Crystal record: LaAlBr6 (Fm-3m)

LaAlBr6 was built from LaInF6 (Fm-3m) by replacing In by Al, then replacing F by Br.

The geometry is from HSE06 (our DFT code, 420 eV cutoff) under symmetry constraints. Single-point runs followed with G0W0@HSE06 (VASP). Values from r2SCAN (our DFT code) follow a separate relaxation.

Computing times, on virtual CPUs of a shared AMD EPYC server
Method | k-points | One run
HSE06 (our DFT code) | 5×5×5 | 53 s on 4 CPUs
HSE06 (VASP) | 2×2×2 | not given
r2SCAN (our DFT code) | 5×5×5 | 31 s on 1 CPU
LAK (VASP) | 5×5×5 | not given
DD-RSH-CAM (VASP) | 3×3×3 | not given
G0W0@HSE06 (VASP) | 3×3×3 | not given
evGW@r2SCAN (VASP) | 2×2×2 | not given
G0W0+BSE (VASP) | 4×4×4 | not given
One run is the wall time to compute the 8-atom cell from scratch, at fixed geometry with those k-points, plus any analysis of its bands, orbitals and charges, which differs between methods. One run of DD-RSH-CAM (VASP) leaves out the run for its permittivity. Semilocal runs correct the energies, forces and stresses of HSE06 (VASP) for a coarse k-mesh, and a single run's time leaves them out. The time of a method with +BSE in its name includes its semilocal bands and screening, but not the run whose gap it borrows.

A machine-learned potential finds that this structure, once disturbed, distorts and gains at least 60 meV per atom. The G0W0@HSE06 k-mesh misses a band edge, which was reached by a step of 0.25 eV along the r2SCAN bands. The formation energy's elemental references include the Br2 molecule.

{"space_group": "Fm-3m (No. 225)", "abc_angstrom": [10.821, 10.821, 10.821], "angles": [90, 90, 90], "sites": [["Br", "24e", 0, 0, 0.2692], ["Al", "4b", 0, 0, 0.5], ["La", "4a", 0, 0, 0]]}

La has 6 Br at 2.91 Å; Al has 6 Br at 2.50 Å.

Property | Method and value
Band gap (eV) | HSE06 gives 3.48, G0W0@HSE06 gives 5.26, r2SCAN gives 2.97
Formation energy (eV/atom) | HSE06 gives −1.601, r2SCAN gives −1.707
Volume per atom (Å³) | HSE06 gives 39.59, r2SCAN gives 39.75
Harmonic-mean electron mass (m_e) | r2SCAN gives 0.518

In HSE06 the gap is nearly direct; the valence edge is mainly Br p; the conduction edge is mainly La d and Al s. evGW@r2SCAN tends to overestimate gaps. The self-consistent evGW@r2SCAN in the program VASP gives a band gap of 5.76 eV. EV93 in the program VASP disagrees on the harmonic-mean electron mass, giving 0.765 m_e.

At 0 K, HSE06 finds it unstable, with imaginary vibration at the zone centre (down to 32i cm⁻¹).